Crystal record: TaWMoP3 (R3)

The starting structure is that of MoP (P-6m2), with 1/3 of the Mo replaced by Ta and 1/3 of the Mo replaced by W in one ordered arrangement.

Structure relaxed by PBEsol in the program VASP. Relaxed separately: the machine-learned potential SevenNet-0.

Computing times, on virtual CPUs of a shared server
Method | k-points | One run
PBEsol (VASP) | 9×9×9 | 1.9 min on 1 CPU
r2SCAN (VASP) | 9×9×9 | 2.8 min on 2 CPUs
SevenNet-0 | n/a | under 1 s on 1 CPU
One run is the wall time to compute the 6-atom cell from scratch, at fixed geometry with those k-points, plus any analysis of its bands, orbitals and charges, which differs between methods.

The formation energy's elemental references include orthorhombic P. The plasma energy is the unscreened one, from the bands' slopes on the Fermi surface, which was sampled on a fine grid of its own, and not on the k-mesh. It is not the plasmon's energy, which is shifted by transitions between bands. Among metals that have been measured, Drude fits to optical data mostly come within 10% of such values for simple and noble metals. They are up to about 40% lower for transition metals and their compounds, and lower still for strongly correlated ones. The mean over directions is a root mean square. Spin-orbit coupling can matter with Ta and W: in tests on metals with 5d elements, it lowered the plasma energy by 5% typically and 17% at most. The product ρλ of resistivity and mean free path follows from the Fermi surface alone, which was sampled on a fine grid of its own, and not on the k-mesh. It assumes one mean free path λ for all electrons, and gives neither ρ nor λ by itself. The smaller it is, the less resistivity a thin film's or wire's surfaces add. As a guide to real films it is rough: among metals that have been measured, fits to resistivity against thickness match it for some, and are larger for most, at times tenfold. The mean over directions is a harmonic one, and can be far from the value in any one direction: here the values in the basal plane and along c differ by a factor of up to 1.6. Spin-orbit coupling can matter with Ta and W: in tests on W and Pt, it raised ρλ by 10 to 25%.

data_TaWMoP3
_symmetry_space_group_name_H-M 'R3'
_symmetry_Int_Tables_number 146
_cell_length_a 5.607
_cell_length_b 5.607
_cell_length_c 9.667
_cell_angle_alpha 90
_cell_angle_beta 90
_cell_angle_gamma 120
loop_
_atom_site_label
_atom_site_fract_x
_atom_site_fract_y
_atom_site_fract_z
P1 0.3302 0.3298 0.1666
Mo1 0 0 0.9994
Ta1 0 0 0.6667
W1 0 0 0.334

Property | Method and value
Formation energy (eV/atom) | PBEsol gives −0.741, SevenNet-0 gives −0.666
Volume per atom (Å³) | PBEsol gives 14.62, SevenNet-0 gives 14.96
Drude plasma energy (mean over directions), in eV | PBEsol gives 4.96
Resistivity times mean free path, ρλ (mean over directions), in 10⁻¹⁶ Ω m² | PBEsol gives 11.0

It has no band gap in PBEsol, and the states at the Fermi level are mainly Mo d, W d and Ta d.

At 0 K, SevenNet-0 finds no imaginary vibration in a supercell of 48 atoms.